Relaxed structures: ZrCo6Ge3Si3

In ZrCo6Ge3Si3 at 6 GPa, every Zr atom was replaced by Ti or Hf. Each began in the structure of ZrCo6Ge3Si3, and the atoms and the lattice relaxed at 6 GPa within its symmetry.

TiCo6Ge3Si3 (P-6m2), at 6 GPa, spin-polarized, relaxed in r2SCAN (VASP):
{"group": "P-6m2", "cell": {"a": 4.839, "c": 7.513}, "sites": [["Co", "6n", 0.0021, 0.501, 0.2533], ["Ge", "1c", "1/3", "2/3", 0], ["Ge", "1e", "2/3", "1/3", 0], ["Ge", "1f", "2/3", "1/3", 0.5], ["Si", "1d", "1/3", "2/3", 0.5], ["Si", "2g", 0, 0, 0.339], ["Ti", "1a", 0, 0, 0]]}

TiCo6Ge3Si3 (P-6m2), at 6 GPa, spin-polarized, relaxed in PBEsol (VASP):
{"group": "P-6m2", "cell": {"a": 4.823, "c": 7.51}, "sites": [["Co", "6n", 0.002, 0.501, 0.2531], ["Ge", "1c", "1/3", "2/3", 0], ["Ge", "1e", "2/3", "1/3", 0], ["Ge", "1f", "2/3", "1/3", 0.5], ["Si", "1d", "1/3", "2/3", 0.5], ["Si", "2g", 0, 0, 0.3375], ["Ti", "1a", 0, 0, 0]]}

HfCo6Ge3Si3 (P-6m2), at 6 GPa, relaxed in r2SCAN (VASP):
{"group": "P-6m2", "cell": {"a": 4.873, "c": 7.555}, "sites": [["Co", "6n", 0.0022, 0.5011, 0.2544], ["Ge", "1c", "1/3", "2/3", 0], ["Ge", "1e", "2/3", "1/3", 0], ["Ge", "1f", "2/3", "1/3", 0.5], ["Hf", "1a", 0, 0, 0], ["Si", "1d", "1/3", "2/3", 0.5], ["Si", "2g", 0, 0, 0.3434]]}

HfCo6Ge3Si3 (P-6m2), at 6 GPa, relaxed in PBEsol (VASP):
{"group": "P-6m2", "cell": {"a": 4.853, "c": 7.563}, "sites": [["Co", "6n", 0.0021, 0.501, 0.254], ["Ge", "1c", "1/3", "2/3", 0], ["Ge", "1e", "2/3", "1/3", 0], ["Ge", "1f", "2/3", "1/3", 0.5], ["Hf", "1a", 0, 0, 0], ["Si", "1d", "1/3", "2/3", 0.5], ["Si", "2g", 0, 0, 0.3431]]}
